Relaxed structures: TmZn

Films of TmZn with (110) faces were cut to different thicknesses. Each has the bulk's composition, and bare surfaces. The in-plane lattice was held at the bulk's, and all atoms relaxed.

TmZn (Pm-3m), spin-polarized, relaxed in LDA (VASP):
{"group": "Pm-3m", "cell": {"a": 3.443}, "sites": [["Tm", "1a", 0, 0, 0], ["Zn", "1b", 0.5, 0.5, 0.5]]}

The (110) surface of TmZn (Pm-3m), 4.9 Å film, spin-polarized, relaxed in LDA (VASP):
4
Lattice="3.4423 0 0 0 4.8682 0 0 0 15.4345" pbc="T T F"
Tm 0 2.434 6.446
Zn 1.721 0 6.709
Zn 1.721 2.434 8.726
Tm 0 0 8.989
